Relaxed structures: Pd4Te5S3

One point defect at a time was put into Pd4Te5S3: Te-on-S antisite (site 3 of 3); Pd vacancy (site 4 of 4); Te vacancy (site 2 of 5). The perfect cell has 36 atoms. Its lattice was held, and the atoms relaxed.

Pd4Te5S3 (P3m1), relaxed in r2SCAN+rVV10:
{"group": "P3m1", "cell": {"a": 3.891, "c": 19.842}, "sites": [["Pd", "1c", "2/3", "1/3", 0.0084], ["Pd", "1c", "2/3", "1/3", 0.2271], ["Pd", "1c", "2/3", "1/3", 0.4987], ["Pd", "1c", "2/3", "1/3", 0.7704], ["S", "1a", 0, 0, 0.0631], ["S", "1a", 0, 0, 0.8283], ["S", "1b", "1/3", "2/3", 0.1712], ["Te", "1a", 0, 0, 0.2965], ["Te", "1a", 0, 0, 0.5731], ["Te", "1b", "1/3", "2/3", 0.425], ["Te", "1b", "1/3", "2/3", 0.699], ["Te", "1b", "1/3", "2/3", 0.9392]]}

Pd4Te5S3 (P3m1), relaxed in rVV10:
{"group": "P3m1", "cell": {"a": 3.968, "c": 20.262}, "sites": [["Pd", "1b", "1/3", "2/3", 0.2288], ["Pd", "1b", "1/3", "2/3", 0.5016], ["Pd", "1b", "1/3", "2/3", 0.7743], ["Pd", "1b", "1/3", "2/3", 0.9907], ["S", "1a", 0, 0, 0.171], ["S", "1a", 0, 0, 0.9362], ["S", "1c", "2/3", "1/3", 0.83], ["Te", "1a", 0, 0, 0.4274], ["Te", "1a", 0, 0, 0.7049], ["Te", "1c", "2/3", "1/3", 0.0599], ["Te", "1c", "2/3", "1/3", 0.2999], ["Te", "1c", "2/3", "1/3", 0.5753]]}

A neutral Te-on-S antisite (site 3 of 3) in Pd4Te5S3 (P3m1), 36-atom cell, relaxed in r2SCAN+rVV10:
{"group": "P31m", "cell": {"a": 6.739, "c": 19.842}, "sites": [["Pd", "3c", 0, 0.6567, 0.0048], ["Pd", "3c", 0, 0.6658, 0.7679], ["Pd", "3c", 0, 0.668, 0.4996], ["Pd", "3c", 0, 0.6705, 0.2311], ["S", "1a", 0, 0, 0.8274], ["S", "2b", "1/3", "2/3", 0.06], ["S", "2b", "1/3", "2/3", 0.8245], ["S", "3c", 0, 0.3218, 0.1738], ["Te", "1a", 0, 0, 0.0756], ["Te", "1a", 0, 0, 0.3071], ["Te", "1a", 0, 0, 0.576], ["Te", "2b", "1/3", "2/3", 0.2984], ["Te", "2b", "1/3", "2/3", 0.5724], ["Te", "3c", 0, 0.3226, 0.9347], ["Te", "3c", 0, 0.33, 0.4257], ["Te", "3c", 0, 0.3306, 0.6968]]}

A neutral Te-on-S antisite (site 3 of 3) in Pd4Te5S3 (P3m1), 36-atom cell, relaxed in rVV10:
{"group": "P31m", "cell": {"a": 6.873, "c": 20.262}, "sites": [["Pd", "3c", 0, 0.6562, 0.0053], ["Pd", "3c", 0, 0.6657, 0.7685], ["Pd", "3c", 0, 0.6675, 0.4993], ["Pd", "3c", 0, 0.6698, 0.2301], ["S", "1a", 0, 0, 0.8275], ["S", "2b", "1/3", "2/3", 0.0604], ["S", "2b", "1/3", "2/3", 0.8253], ["S", "3c", 0, 0.325, 0.1734], ["Te", "1a", 0, 0, 0.0752], ["Te", "1a", 0, 0, 0.3047], ["Te", "1a", 0, 0, 0.5747], ["Te", "2b", "1/3", "2/3", 0.2977], ["Te", "2b", "1/3", "2/3", 0.5724], ["Te", "3c", 0, 0.3229, 0.9353], ["Te", "3c", 0, 0.3308, 0.4257], ["Te", "3c", 0, 0.3313, 0.6977]]}

A neutral Pd vacancy (site 4 of 4) in Pd4Te5S3 (P3m1), 36-atom cell, relaxed in r2SCAN+rVV10:
{"group": "P31m", "cell": {"a": 6.739, "c": 19.842}, "sites": [["Pd", "1a", 0, 0, 0.0144], ["Pd", "1a", 0, 0, 0.4954], ["Pd", "1a", 0, 0, 0.7706], ["Pd", "2b", "1/3", "2/3", 0.0115], ["Pd", "2b", "1/3", "2/3", 0.2276], ["Pd", "2b", "1/3", "2/3", 0.4955], ["Pd", "2b", "1/3", "2/3", 0.7704], ["S", "3c", 0, 0.3359, 0.8296], ["S", "3c", 0, 0.3855, 0.0786], ["S", "3c", 0, 0.5845, 0.1587], ["Te", "3c", 0, 0.32, 0.2978], ["Te", "3c", 0, 0.3318, 0.5692], ["Te", "3c", 0, 0.6659, 0.4205], ["Te", "3c", 0, 0.6672, 0.6995], ["Te", "3c", 0, 0.6709, 0.9406]]}

A neutral Pd vacancy (site 4 of 4) in Pd4Te5S3 (P3m1), 36-atom cell, relaxed in rVV10:
{"group": "P31m", "cell": {"a": 6.873, "c": 20.262}, "sites": [["Pd", "1a", 0, 0, 0.014], ["Pd", "1a", 0, 0, 0.4952], ["Pd", "1a", 0, 0, 0.7712], ["Pd", "2b", "1/3", "2/3", 0.0116], ["Pd", "2b", "1/3", "2/3", 0.2269], ["Pd", "2b", "1/3", "2/3", 0.4959], ["Pd", "2b", "1/3", "2/3", 0.7709], ["S", "3c", 0, 0.3365, 0.8299], ["S", "3c", 0, 0.3851, 0.0787], ["S", "3c", 0, 0.5839, 0.1581], ["Te", "3c", 0, 0.3175, 0.2964], ["Te", "3c", 0, 0.3314, 0.5694], ["Te", "3c", 0, 0.6648, 0.4209], ["Te", "3c", 0, 0.6673, 0.7002], ["Te", "3c", 0, 0.6705, 0.9408]]}

A neutral Te vacancy (site 2 of 5) in Pd4Te5S3 (P3m1), 36-atom cell, relaxed in r2SCAN+rVV10:
{"group": "P31m", "cell": {"a": 6.739, "c": 19.842}, "sites": [["Pd", "3c", 0, 0.3038, 0.7671], ["Pd", "3c", 0, 0.3333, 0.0047], ["Pd", "3c", 0, 0.3351, 0.2268], ["Pd", "3c", 0, 0.3387, 0.5027], ["S", "1a", 0, 0, 0.1691], ["S", "2b", "1/3", "2/3", 0.1703], ["S", "3c", 0, 0.6744, 0.0593], ["S", "3c", 0, 0.7139, 0.8286], ["Te", "1a", 0, 0, 0.4334], ["Te", "1a", 0, 0, 0.9268], ["Te", "2b", "1/3", "2/3", 0.4283], ["Te", "2b", "1/3", "2/3", 0.7057], ["Te", "2b", "1/3", "2/3", 0.9372], ["Te", "3c", 0, 0.6676, 0.2961], ["Te", "3c", 0, 0.6712, 0.5773]]}

A neutral Te vacancy (site 2 of 5) in Pd4Te5S3 (P3m1), 36-atom cell, relaxed in rVV10:
{"group": "P31m", "cell": {"a": 6.873, "c": 20.262}, "sites": [["Pd", "3c", 0, 0.3047, 0.7677], ["Pd", "3c", 0, 0.333, 0.0059], ["Pd", "3c", 0, 0.3352, 0.2256], ["Pd", "3c", 0, 0.3386, 0.5026], ["S", "1a", 0, 0, 0.1679], ["S", "2b", "1/3", "2/3", 0.1694], ["S", "3c", 0, 0.6763, 0.0604], ["S", "3c", 0, 0.712, 0.8283], ["Te", "1a", 0, 0, 0.4326], ["Te", "1a", 0, 0, 0.9275], ["Te", "2b", "1/3", "2/3", 0.4281], ["Te", "2b", "1/3", "2/3", 0.7062], ["Te", "2b", "1/3", "2/3", 0.9382], ["Te", "3c", 0, 0.6681, 0.2951], ["Te", "3c", 0, 0.6714, 0.5772]]}
